BaSrTeBr2 (P2/m)

This crystal was built from Sr2TeBr2 (R-3m) by replacing 50% of the Sr by Ba in an ordered pattern.

Method
We optimised the atoms and lattice with plane-wave r2SCAN+D3(BJ) in our DFT code, keeping the symmetry. For comparison we relaxed it with the hybrid HSE06+D3(BJ) (our DFT code) and rVV10 (our DFT code).

Computing times, on virtual CPUs of a shared AMD EPYC server
Method | k-points | One run
r2SCAN+D3(BJ) (our DFT code) | 5×3×3 | 62 s on 1 CPU
r2SCAN+D3(BJ) (VASP) | 5×3×3 | not given
rVV10 (our DFT code) | 5×3×3 | 36 s on 1 CPU
GLLB-SC (GPAW) | 5×3×3 | not given
TASK (VASP) | 5×3×3 | not given
r2SCAN0 (VASP) | 3×2×2 | not given
HSE06+D3(BJ) (our DFT code) | 4×2×2 | 1.8 min on 1 CPU
One run is the wall time to compute the 10-atom cell from scratch, at fixed geometry with those k-points, plus any analysis of its bands, orbitals and charges, which differs between methods. Semilocal runs correct the energies, forces and stresses of HSE06+D3(BJ) (our DFT code) for a coarse k-mesh, and a single run's time leaves them out.

Spin-orbit coupling is left out of the properties listed below, though the crystal holds Te. The formation energy's elemental references include the Br2 molecule. HSE06+D3(BJ) (our DFT code): In tests on layered crystals, this functional made a layer's own lattice about 1% too small, and put the layers about 3% too close. The HSE06+D3(BJ) k-mesh is coarse, which can put its gap about 0.05 eV off.

Structure
The crystal is monoclinic, P2/m (No. 10), with a = 8.325 Å, b = 4.770 Å, c = 10.354 Å, β = 106.7°. Its sites are Br 2m (0.192, 0, 0.6576), 2n (0.270, 1/2, 0.3617); Sr 2n (0.099, 1/2, 0.8087); Ba 2m (0.409, 0, 0.2141); Te 1a (0, 0, 0), 1e (1/2, 1/2, 0).

Properties
Band gap (eV): r2SCAN+D3(BJ) gives 2.99, HSE06+D3(BJ) gives 3.33, rVV10 gives 2.41
Formation energy (eV/atom): r2SCAN+D3(BJ) gives −2.390, HSE06+D3(BJ) gives −2.351, rVV10 gives −2.159
Volume per atom (Å³): r2SCAN+D3(BJ) gives 39.38, HSE06+D3(BJ) gives 37.34, rVV10 gives 39.16
Bulk modulus (GPa): HSE06+D3(BJ) gives 21, rVV10 gives 20

In r2SCAN+D3(BJ) the gap is nearly direct in this ordered cell; the valence edge is mainly Te p; the conduction edge is mainly Ba d and Sr d. GLLB-SC in the program GPAW disagrees on the band gap, giving 4.84 eV. r2SCAN0 typically makes a semiconductor's gap 0.7 eV too wide. The hybrid r2SCAN0 in the program VASP disagrees on the band gap, giving 4.35 eV.

Stability
At 0 K, r2SCAN+D3(BJ) finds no imaginary vibration at the zone centre. Its r2SCAN+D3(BJ) energy of mixing from Sr2TeBr2 and Ba2TeBr2 in the R-3m structure is +4 meV/atom.